Magnetic moments of EuTmMnC2 (Pnma)

The starting structure is that of Tm2ReC2 (Pnma), with the Tm on one of its sites replaced by Eu, and Re replaced by Mn.

Method
VASP relaxed the atoms and the lattice in PBE+U, with PBE PAW potentials (C, Mn_pv, Eu, Tm_3), a 520 eV cutoff, Gaussian smearing of 0.1 eV, U = 6 eV on Eu f and 4×5×3 k-points along the computed cell's own vectors. The spins are collinear and spin–orbit coupling is left out, so no moment has an orbital part. An atom's moment is the part within a sphere round it, so the atoms' moments needn't add up to the cell's.

Computing times, on virtual CPUs of a shared Intel Xeon server
Method | k-points | Work | Runs | Total CPU time
PBE+U (VASP) | 4×5×3 | 1 cell of 20 atoms, relaxed | 6 | 23 h
A total includes any relaxation, mostly from another method's geometry, and further runs for band edges, spin states, other properties or references, whose cells and meshes can differ.

The 4f electrons of Tm are frozen in the core, as in Tm³⁺, so no computed moment includes theirs. By Hund's rules the free ion has 7 μB, from spin and orbit together, and a crystal's field can lower that. The PBE+U formation energy is against the pure elements, each relaxed by the same method, and has no fitted corrections. In a test on known compounds, such values lay typically 0.05 eV per atom from measured enthalpies, and over 0.18 in one case of ten. It doesn't show whether the crystal is stable against other compounds.

Structure
The crystal is orthorhombic, Pnma (No. 62), with a = 6.313 Å, b = 5.186 Å, c = 9.958 Å. These and the sites are of the conventional cell, and the computed one has 20 atoms.

Element | Site | Position | Spin moment in PBE+U, without the 4f electrons of Tm (μB)
C | 4c | 0.0358, 1/4, 0.2608 | 0.03
C | 4c | 0.1881, 1/4, 0.9806 | 0.00
Mn | 4c | 0.2688, 1/4, 0.1499 | −0.48
Eu | 4c | 0.0291, 3/4, 0.2874 | 6.70
Tm | 4c | 0.3217, 1/4, 0.4442 | 0.06

Results
Property | Method and value
Net spin moment of the 20-atom cell, without the 4f electrons of Tm | PBE+U gives 26.92 μB
Formation energy | PBE+U gives −0.120 eV/atom
Volume | PBE+U gives 16.30 Å³ per atom

In PBE+U the state given has antiparallel spins that don't cancel, and no gap or one of under 0.1 eV. Its spins started with sizes of 4 μB on Mn and 7 μB on Eu. The crystal was first relaxed from a start with the spin of Eu opposed to those of the 3d metals, and two other patterns of signs were then tried at that geometry. Both ended with much the same moments as the first. An order that wasn't tried may lie lower. The relaxation kept the symmetry of the atoms and their starting spins. Any distortions of under 0.02 Å were then averaged out.